Tetragonal TiNbV2Pd12 from first principles

This crystal was built from TiVPd6 (P4/mmm) by replacing 50% of the Ti by Zr in an ordered pattern, then replacing Zr by Nb.

Structure relaxed by PBEsol in the program VASP. Also run on that structure: r2SCAN (VASP). Relaxed separately: the machine-learned potential MACE-MPA-0.

Computing times, on virtual CPUs of a shared Intel Xeon server
Method | k-points | One run
PBEsol (VASP) | 6×6×6 | 2.9 min on 16 CPUs
r2SCAN (VASP) | 6×6×6 | 7 min on 12 CPUs
MACE-MPA-0 | n/a | under 1 s on 1 CPU
One run is the wall time to compute the 16-atom cell from scratch, at fixed geometry with those k-points, plus any analysis of its bands, orbitals and charges, which differs between methods.

The density of states is a broadened average over interpolated bands, and can be 20% or more from the value at the Fermi level itself. Bulk TiNbV2Pd12 was computed with parallel spins. At its relaxed geometry under PBEsol, one antiparallel start ends about 35 meV per magnetic atom higher, and no other order was tried.

The crystal is tetragonal, I4/mmm (No. 139), with a = 5.473 Å, c = 15.466 Å. Its sites are Nb 2a (0, 0, 0); Ti 2b (0, 0, 1/2); V 4e (0, 0, 0.2488); Pd 4c (0, 1/2, 0), 4d (0, 1/2, 1/4), 16m (0.251, 0.251, 0.1249).

Property | Method and value
Formation energy (eV/atom) | PBEsol gives −0.388, MACE-MPA-0 gives −0.375
Spin moment per atom (μB) | PBEsol gives 0.22, r2SCAN gives 0.24
Volume per atom (Å³) | PBEsol gives 14.48, MACE-MPA-0 gives 15.20
Bulk modulus (GPa) | MACE-MPA-0 gives 180
Density of states within 0.4 eV of E_F (states/eV per atom) | PBEsol gives 0.78, r2SCAN gives 0.47

It has no band gap in PBEsol, and the states at the Fermi level are mainly V d and Pd d. r2SCAN-L in the program VASP has no result, as it failed a test of convergence.

At 0 K, MACE-MPA-0 finds no imaginary vibration in a supercell of 64 atoms.